Relaxed structures: LiZn

In LiZn, one Zn atom in 16 was replaced by Cd or Pb. All runs used one cell of 32 atoms, in which the atoms and the lattice relaxed.

Cd substituting for Zn in LiZn (Fd-3m), 1 in 16, relaxed in PBEsol (VASP):
{"group": "F-43m", "cell": {"a": 12.201}, "sites": [["Cd", "4a", 0, 0, 0], ["Li", "4c", 0.25, 0.25, 0.25], ["Li", "4d", 0.25, 0.25, 0.75], ["Li", "16e", 0.1248, 0.1248, 0.6248], ["Li", "16e", 0.1287, 0.1287, 0.1287], ["Li", "24f", 0, 0, 0.2495], ["Zn", "4b", 0, 0, 0.5], ["Zn", "16e", 0.1251, 0.1251, 0.3749], ["Zn", "16e", 0.1292, 0.1292, 0.8708], ["Zn", "24g", 0.0002, 0.25, 0.75]]}

Pb substituting for Zn in LiZn (Fd-3m), 1 in 16, relaxed in PBEsol (VASP):
{"group": "F-43m", "cell": {"a": 12.25}, "sites": [["Li", "4c", 0.25, 0.25, 0.25], ["Li", "4d", 0.25, 0.25, 0.75], ["Li", "16e", 0.1251, 0.1251, 0.6251], ["Li", "16e", 0.1303, 0.1303, 0.1303], ["Li", "24f", 0, 0, 0.2493], ["Pb", "4a", 0, 0, 0], ["Zn", "4b", 0, 0, 0.5], ["Zn", "16e", 0.1255, 0.1255, 0.3745], ["Zn", "16e", 0.1317, 0.1317, 0.8683], ["Zn", "24g", 0, 0.25, 0.75]]}
